Relaxed structures: WMoSe3Te

A uniaxial stress strained a sheet of WMoSe3Te in its plane, at right angles to a shortest lattice vector. Positive strain is tensile. The atoms and the rest of the lattice relaxed, so that the only stress is the imposed one.

A sheet of WMoSe3Te, relaxed in PBE (GPAW):
6
Lattice="5.8377 0 0 0 3.3728 0 0 0 16.5674" pbc="T T F"
Te 0.473 1.686 6.502
Se 3.392 0 6.732
Mo 5.321 0 8.387
W 2.44 1.686 8.39
Se 0.48 1.686 10.015
Se 3.389 0 10.059

A sheet of WMoSe3Te, -0.75% uniaxial strain in its plane, at right angles to a shortest lattice vector, relaxed in PBE (GPAW):
6
Lattice="5.7943 0 0 0 3.3779 0 0 0 16.5674" pbc="T T F"
Te 0.468 1.689 6.497
Se 3.366 0 6.729
Mo 5.285 0 8.387
W 2.424 1.689 8.39
Se 0.475 1.689 10.02
Se 3.363 0 10.062

A sheet of WMoSe3Te, +0.75% uniaxial strain in its plane, at right angles to a shortest lattice vector, relaxed in PBE (GPAW):
6
Lattice="5.8819 0 0 0 3.3679 0 0 0 16.5674" pbc="T T F"
Te 0.478 1.684 6.507
Se 3.419 0 6.735
Mo 5.358 0 8.387
W 2.457 1.684 8.39
Se 0.486 1.684 10.011
Se 3.415 0 10.056

A sheet of WMoSe3Te, +1.5% uniaxial strain in its plane, at right angles to a shortest lattice vector, relaxed in PBE (GPAW):
6
Lattice="5.9257 0 0 0 3.3633 0 0 0 16.5674" pbc="T T F"
Te 0.483 1.682 6.511
Se 3.445 0 6.738
Mo 5.395 0 8.387
W 2.474 1.682 8.39
Se 0.491 1.682 10.006
Se 3.441 0 10.053

A sheet of WMoSe3Te, +1.5% uniaxial strain in its plane, at right angles to a shortest lattice vector, other dimensions held, relaxed in PBE (GPAW):
6
Lattice="5.9257 0 0 0 3.3728 0 0 0 16.5674" pbc="T T F"
Te 0.483 1.686 6.513
Se 3.445 0 6.739
Mo 5.395 0 8.387
W 2.475 1.686 8.39
Se 0.491 1.686 10.005
Se 3.441 0 10.051
